Pd2CdIn5 (Amm2)

This crystal was built from PdIn3 (Cmcm) by replacing 16.7% of the In by Cd in an ordered pattern.

The geometry is from r2SCAN (VASP, 450 eV cutoff) under symmetry constraints. Values from PBEsol (GPAW), the machine-learned potential PET-OMat-S and N12 (VASP) follow a separate relaxation.

Computing times, on virtual CPUs of a shared AMD EPYC server
Method | k-points | One run
r2SCAN (VASP) | 10×10×4 | not given
r2SCAN (GPAW) | 10×10×4 | 12 min on 8 CPUs
PBEsol (GPAW) | 10×10×4 | 2.9 min on 8 CPUs
N12 (VASP) | 10×10×4 | not given
PET-OMat-S | n/a | under 1 s on 1 CPU
One run is the wall time to compute the 8-atom cell from scratch, at fixed geometry with those k-points, plus any analysis of its bands, orbitals and charges, which differs between methods.

N12 is a nonseparable gradient functional of the Minnesota family, fitted to molecules and solids. The density of states is a broadened average over interpolated bands, and can be 20% or more from the value at the Fermi level itself.

The crystal is orthorhombic (Amm2). Its primitive cell in JSON:
{"lattice_angstrom": [[2.0016, -4.9028, 0.0], [2.0016, 4.9028, 0.0], [0.0, 0.0, 8.7442]], "species": ["Pd", "Pd", "Cd", "In", "In", "In", "In", "In"], "fractional": [[0.7754, 0.2246, 0.25], [0.2229, 0.7771, 0.75], [0.0621, 0.9379, 0.25], [0.9359, 0.0641, 0.75], [0.6425, 0.3575, 0.5436], [0.3593, 0.6407, 0.4481], [0.3593, 0.6407, 0.0519], [0.6425, 0.3575, 0.9564]]}

At 0 K, PET-OMat-S finds no imaginary vibration in a supercell of 64 atoms.

Property | r2SCAN | PBEsol | PET-OMat-S | N12
Formation energy (eV/atom) | −0.324 | −0.301 | −0.279 | −0.303
Volume per atom (Å³) | 21.45 | 20.55 | 22.27 | 20.73
Bulk modulus (GPa) | n/a | n/a | 57 | n/a
Density of states within 0.4 eV of E_F (states/eV per atom) | 0.33 | 0.32 | n/a | 0.32

It has no band gap in r2SCAN.